Relaxed structures: Cd4SSe3

One point defect at a time was put into Cd4SSe3: Se-on-S antisite; Cd vacancy (next to 2 S and 2 Se); Se interstitial. The perfect cell has 32 atoms. Its lattice was held, and the atoms relaxed.

A neutral Se-on-S antisite in Cd4SSe3 (Amm2), 32-atom cell, relaxed in r2SCAN:
{"group": "Imm2", "cell": {"a": 8.587, "b": 17.166, "c": 12.135}, "sites": [["Cd", "4c", 0.2434, 0, 0.753], ["Cd", "4c", 0.2495, 0.5, 0.7485], ["Cd", "4d", 0, 0.1249, 0.9914], ["Cd", "4d", 0, 0.1251, 0.5008], ["Cd", "4d", 0, 0.3711, 0.9991], ["Cd", "4d", 0, 0.3749, 0.4999], ["Cd", "8e", 0.2428, 0.2511, 0.7537], ["S", "2a", 0, 0, 0.8749], ["S", "4d", 0, 0.2499, 0.8756], ["Se", "2a", 0, 0, 0.3747], ["Se", "2b", 0, 0.5, 0.374], ["Se", "2b", 0, 0.5, 0.8766], ["Se", "4d", 0, 0.2496, 0.3741], ["Se", "8e", 0.2473, 0.1256, 0.1229], ["Se", "8e", 0.2497, 0.1258, 0.6271]]}

A neutral Se-on-S antisite in Cd4SSe3 (Amm2), 32-atom cell, relaxed in PBEsol:
{"group": "Imm2", "cell": {"a": 8.512, "b": 17.018, "c": 12.029}, "sites": [["Cd", "4c", 0.2431, 0.5, 0.2469], ["Cd", "4c", 0.2495, 0, 0.2515], ["Cd", "4d", 0, 0.125, 0.5], ["Cd", "4d", 0, 0.129, 0.0011], ["Cd", "4d", 0, 0.3749, 0.4993], ["Cd", "4d", 0, 0.3751, 0.0088], ["Cd", "8e", 0.2425, 0.2489, 0.2462], ["S", "2b", 0, 0.5, 0.1251], ["S", "4d", 0, 0.2501, 0.1244], ["Se", "2a", 0, 0, 0.1233], ["Se", "2a", 0, 0, 0.6261], ["Se", "2b", 0, 0.5, 0.6252], ["Se", "4d", 0, 0.2503, 0.626], ["Se", "8e", 0.2471, 0.3743, 0.877], ["Se", "8e", 0.2498, 0.3743, 0.3729]]}

A neutral Cd vacancy (next to 2 S and 2 Se) in Cd4SSe3 (Amm2), 32-atom cell, relaxed in r2SCAN:
{"group": "Imm2", "cell": {"a": 8.587, "b": 17.166, "c": 12.135}, "sites": [["Cd", "2a", 0, 0, 0.5079], ["Cd", "2a", 0, 0, 0.9951], ["Cd", "2b", 0, 0.5, 0.5013], ["Cd", "4d", 0, 0.2491, 0.5019], ["Cd", "4d", 0, 0.2501, 0.9889], ["Cd", "8e", 0.2347, 0.3743, 0.758], ["Cd", "8e", 0.2425, 0.1204, 0.7486], ["S", "4d", 0, 0.1231, 0.8737], ["S", "4d", 0, 0.3738, 0.8792], ["Se", "4c", 0.2354, 0.5, 0.1169], ["Se", "4c", 0.2484, 0, 0.1275], ["Se", "4d", 0, 0.1239, 0.3744], ["Se", "4d", 0, 0.3747, 0.3738], ["Se", "8e", 0.2467, 0.2499, 0.1258]]}

A neutral Cd vacancy (next to 2 S and 2 Se) in Cd4SSe3 (Amm2), 32-atom cell, relaxed in PBEsol:
{"group": "Imm2", "cell": {"a": 8.512, "b": 17.018, "c": 12.029}, "sites": [["Cd", "2a", 0, 0, 0.4987], ["Cd", "2b", 0, 0.5, 0.005], ["Cd", "2b", 0, 0.5, 0.4899], ["Cd", "4d", 0, 0.2503, 0.0121], ["Cd", "4d", 0, 0.251, 0.498], ["Cd", "8e", 0.2338, 0.126, 0.2414], ["Cd", "8e", 0.2423, 0.3803, 0.2521], ["S", "4d", 0, 0.1249, 0.1187], ["S", "4d", 0, 0.3772, 0.1269], ["Se", "4c", 0.231, 0, 0.8854], ["Se", "4c", 0.2483, 0.5, 0.8719], ["Se", "4d", 0, 0.1254, 0.6265], ["Se", "4d", 0, 0.3765, 0.6252], ["Se", "8e", 0.2461, 0.2501, 0.8741]]}

A neutral Se interstitial in Cd4SSe3 (Amm2), 32-atom cell, relaxed in r2SCAN:
33
Lattice="0 -8.5865 0 8.5832 -4.2933 6.0674 -8.5832 4.2933 6.0674" pbc="T T T"
Se -2.026 -4.259 1.508
S 1.573 -8.542 2.437
Cd -1.865 -6.54 2.846
Cd -1.944 -2.014 2.906
Cd 2.254 -6.249 3.192
Cd 2.154 -2.275 3.345
Se -4.09 -6.434 4.286
Se -4.137 -1.93 4.397
Se 4.405 -10.763 4.649
Se 4.426 -6.385 4.62
Se 0.033 -6.367 4.66
Se -0.07 -2.266 4.743
Cd -3.889 -4.163 5.698
Cd -8.493 0.06 6.037
Cd -4.246 0.185 6.016
Cd 0.056 -8.586 6.054
Cd 4.378 -8.563 6.084
Cd 4.415 -4.292 6.23
Cd 0.03 -4.348 6.343
Se -6.25 -4.963 6.53
S 6.644 -4.298 7.43
S -2.195 -4.323 7.545
Se 2.211 -8.57 7.57
S 2.25 -4.316 7.56
Se -2.125 0.04 7.555
Se -6.362 0.056 7.606
Cd -2.226 -2.205 8.913
Cd -2.165 -6.375 9.033
Cd 2.241 -2.209 8.987
Cd 2.237 -6.392 9.05
Se -0.027 -2.294 10.33
Se 0.034 -6.339 10.494
Cd -0.106 -0.052 11.715

A neutral Se interstitial in Cd4SSe3 (Amm2), 32-atom cell, relaxed in PBEsol:
33
Lattice="0 -8.512 0 8.5092 -4.256 6.0144 -8.5092 4.256 6.0144" pbc="T T T"
Se -2.016 -4.223 1.505
S 1.502 -8.472 2.392
Cd -1.87 -6.49 2.824
Cd -1.931 -1.989 2.877
Cd 2.241 -6.215 3.134
Cd 2.138 -2.228 3.331
Se -4.067 -6.359 4.265
Se -4.101 -1.892 4.362
Se 4.375 -10.665 4.609
Se 0.039 -6.332 4.598
Se 4.386 -6.337 4.568
Se -0.076 -2.25 4.699
Cd -3.864 -4.096 5.666
Cd 0.057 -8.517 6.003
Cd 4.339 -8.486 6.035
Cd -8.417 0.065 6.006
Cd -4.209 0.198 5.977
Cd 4.376 -4.26 6.165
Cd 0.038 -4.329 6.268
Se -6.181 -4.98 6.458
S 6.584 -4.259 7.358
Se 2.191 -8.498 7.509
S -2.16 -4.291 7.471
S 2.232 -4.28 7.488
Se -2.1 0.035 7.495
Se -6.302 0.077 7.554
Cd -2.195 -2.197 8.835
Cd 2.215 -2.198 8.911
Cd -2.136 -6.319 8.954
Cd 2.22 -6.334 8.97
Se -0.025 -2.272 10.255
Se 0.041 -6.271 10.41
Cd -0.088 -0.039 11.618
